Relaxed structures: Mg2Th

In Mg2Th, one Th atom in 8 was replaced by K, La or Er. All runs used one cell of 24 atoms, in which the atoms and the lattice relaxed.

Mg2Th (Fd-3m), relaxed in PBEsol:
{"group": "Fd-3m", "origin": 2, "cell": {"a": 8.46}, "sites": [["Mg", "16c", 0, 0, 0], ["Th", "8b", 0.125, 0.125, 0.625]]}

Mg2Th (Fd-3m), relaxed in HSE06:
{"group": "Fd-3m", "origin": 2, "cell": {"a": 8.568}, "sites": [["Mg", "16c", 0, 0, 0], ["Th", "8b", 0.125, 0.125, 0.625]]}

K substituting for Th in Mg2Th (Fd-3m), 1 in 8, relaxed in PBEsol:
{"group": "P-43m", "cell": {"a": 8.528}, "sites": [["K", "1b", 0.5, 0.5, 0.5], ["Mg", "4e", 0.1243, 0.1243, 0.8757], ["Mg", "12i", 0.1196, 0.3729, 0.6271], ["Th", "3d", 0, 0, 0.5], ["Th", "4e", 0.244, 0.244, 0.244]]}

K substituting for Th in Mg2Th (Fd-3m), 1 in 8, relaxed in r2SCAN:
{"group": "P-43m", "cell": {"a": 8.618}, "sites": [["K", "1b", 0.5, 0.5, 0.5], ["Mg", "4e", 0.1242, 0.1242, 0.8758], ["Mg", "12i", 0.119, 0.3726, 0.6274], ["Th", "3d", 0, 0, 0.5], ["Th", "4e", 0.246, 0.246, 0.246]]}

K substituting for Th in Mg2Th (Fd-3m), 1 in 8, relaxed in HSE06:
{"group": "P-43m", "cell": {"a": 8.631}, "sites": [["K", "1b", 0.5, 0.5, 0.5], ["Mg", "4e", 0.1241, 0.1241, 0.8759], ["Mg", "12i", 0.1185, 0.3724, 0.6276], ["Th", "3d", 0, 0, 0.5], ["Th", "4e", 0.2468, 0.2468, 0.2468]]}

La substituting for Th in Mg2Th (Fd-3m), 1 in 8, relaxed in PBEsol:
{"group": "P-43m", "cell": {"a": 8.482}, "sites": [["La", "1b", 0.5, 0.5, 0.5], ["Mg", "4e", 0.1248, 0.1248, 0.8752], ["Mg", "12i", 0.1233, 0.3742, 0.6258], ["Th", "3d", 0, 0, 0.5], ["Th", "4e", 0.2472, 0.2472, 0.2472]]}

La substituting for Th in Mg2Th (Fd-3m), 1 in 8, relaxed in r2SCAN:
{"group": "P-43m", "cell": {"a": 8.578}, "sites": [["La", "1b", 0.5, 0.5, 0.5], ["Mg", "4e", 0.1246, 0.1246, 0.8754], ["Mg", "12i", 0.1228, 0.374, 0.626], ["Th", "3d", 0, 0, 0.5], ["Th", "4e", 0.2479, 0.2479, 0.2479]]}

La substituting for Th in Mg2Th (Fd-3m), 1 in 8, relaxed in HSE06:
{"group": "P-43m", "cell": {"a": 8.592}, "sites": [["La", "1b", 0.5, 0.5, 0.5], ["Mg", "4e", 0.1245, 0.1245, 0.8755], ["Mg", "12i", 0.1227, 0.3739, 0.6261], ["Th", "3d", 0, 0, 0.5], ["Th", "4e", 0.2482, 0.2482, 0.2482]]}

Er substituting for Th in Mg2Th (Fd-3m), 1 in 8, spin-polarized, relaxed in PBEsol:
{"group": "P-43m", "cell": {"a": 8.467}, "sites": [["Er", "1b", 0.5, 0.5, 0.5], ["Mg", "4e", 0.1249, 0.1249, 0.8751], ["Mg", "12i", 0.1247, 0.3751, 0.6249], ["Th", "3d", 0, 0, 0.5], ["Th", "4e", 0.2476, 0.2476, 0.2476]]}
